Relaxed structures: Hf2CN

Films of Hf2CN with (010) faces were cut to different thicknesses. Each has the bulk's composition, and bare surfaces. Indices refer to the conventional cell of the ordered crystal (C2/m). On the cubic axes of the simpler crystal in which C and N aren't told apart, (010) is of the type {110}. The in-plane lattice was held at the bulk's, and all atoms relaxed.

Hf2CN (C2/m), relaxed in PBE:
{"group": "C2/m", "cell": {"a": 10.793, "b": 3.256, "c": 5.635, "beta": 100.01}, "sites": [["C", "4i", 0.1256, 0.5, 0.873], ["Hf", "2a", 0, 0, 0], ["Hf", "2d", 0, 0.5, 0.5], ["Hf", "4i", 0.2489, 0, 0.7531], ["N", "4i", 0.1237, 0, 0.3772]]}

The (010) surface of Hf2CN (C2/m), 4.9 Å film, relaxed in PBE:
24
Lattice="5.6348 0 0 -1.8756 10.6285 0 0 0 16.256" pbc="T T F"
C 4.684 1.34 6.509
C -0.925 9.288 6.509
Hf 2.817 0 6.596
Hf 1.027 2.67 6.601
N 2.808 4 6.603
Hf -0.938 5.314 6.613
N 0.952 6.629 6.603
Hf 2.732 7.959 6.601
Hf 0 0 8.128
N 1.896 1.332 8.128
Hf 3.8 2.65 8.128
C 0.022 3.988 8.128
Hf 1.88 5.314 8.128
C 3.738 6.64 8.128
Hf -0.04 7.979 8.128
N 1.864 9.297 8.128
Hf -0.938 5.314 9.643
Hf 2.817 0 9.66
C 4.684 1.34 9.747
Hf 1.027 2.67 9.655
N 2.808 4 9.653
N 0.952 6.629 9.653
Hf 2.732 7.959 9.655
C -0.925 9.288 9.747

The (010) surface of Hf2CN (C2/m), 6.5 Å film, relaxed in PBE:
32
Lattice="5.6348 0 0 -1.8756 10.6285 0 0 0 17.8838" pbc="T T F"
C 4.688 1.375 6.515
C -0.928 9.253 6.515
Hf 2.817 0 6.612
Hf 0.973 2.677 6.658
N 2.804 4.033 6.661
Hf -0.938 5.314 6.679
N 0.955 6.595 6.661
Hf 2.786 7.952 6.658
Hf 0 0 7.97
N 1.877 1.336 8.02
Hf 3.775 2.645 8.017
Hf -0.016 7.983 8.017
N 1.882 9.292 8.02
C 0.004 3.992 8.091
Hf 1.88 5.314 8.082
C 3.755 6.636 8.091
Hf 2.817 0 9.802
C 4.693 1.322 9.793
C -0.934 9.307 9.793
Hf 0.922 2.669 9.866
N 2.82 3.978 9.864
Hf -0.938 5.314 9.914
N 0.939 6.65 9.864
Hf 2.837 7.96 9.866
Hf 0 0 11.205
N 1.893 1.281 11.223
Hf 3.724 2.637 11.226
Hf 0.035 7.991 11.226
N 1.866 9.347 11.223
Hf 1.88 5.314 11.272
C 0.009 3.939 11.369
C 3.75 6.689 11.369

The (010) surface of Hf2CN (C2/m), 8.1 Å film, relaxed in PBE:
40
Lattice="5.6348 0 0 -1.8756 10.6285 0 0 0 19.5116" pbc="T T F"
C 4.693 1.364 6.513
C -0.934 9.265 6.513
Hf 2.817 0 6.628
Hf 0.968 2.64 6.638
Hf -0.938 5.314 6.646
Hf 2.791 7.989 6.638
N 2.82 4.022 6.653
N 0.94 6.606 6.653
Hf 0 0 8.062
N 1.886 1.327 8.073
Hf 3.783 2.64 8.072
C 0.011 3.983 8.079
Hf 1.88 5.314 8.069
C 3.748 6.645 8.079
Hf -0.023 7.988 8.072
N 1.873 9.301 8.073
Hf 2.817 0 9.756
C 4.694 1.32 9.756
Hf 0.938 2.656 9.756
N 2.815 3.985 9.756
Hf -0.938 5.314 9.756
N 0.944 6.643 9.756
Hf 2.821 7.972 9.756
C -0.934 9.309 9.756
Hf 0 0 11.45
N 1.886 1.327 11.438
Hf 3.783 2.64 11.44
C 0.011 3.983 11.433
Hf 1.88 5.314 11.443
C 3.748 6.645 11.433
Hf -0.023 7.988 11.44
N 1.873 9.301 11.438
Hf 2.817 0 12.884
Hf 0.968 2.64 12.873
N 2.82 4.022 12.858
Hf -0.938 5.314 12.866
N 0.94 6.606 12.858
Hf 2.791 7.989 12.873
C 4.693 1.364 12.999
C -0.934 9.265 12.999
